Relaxed structures: GaAlAsSb

In GaAlAsSb, every Al atom was replaced by B or In. Each began in the structure of GaAlAsSb, and the atoms and the lattice relaxed within its symmetry.

GaInAsSb (C2/m), unstable to distortion according to a learned potential, relaxed in PBEsol (VASP):
{"group": "C2/m", "cell": {"a": 5.986, "b": 5.652, "c": 6.085, "beta": 119.21}, "sites": [["As", "2d", 0, 0.5, 0.5], ["Ga", "2a", 0, 0, 0], ["In", "2c", 0, 0, 0.5], ["Sb", "2b", 0, 0.5, 0]]}
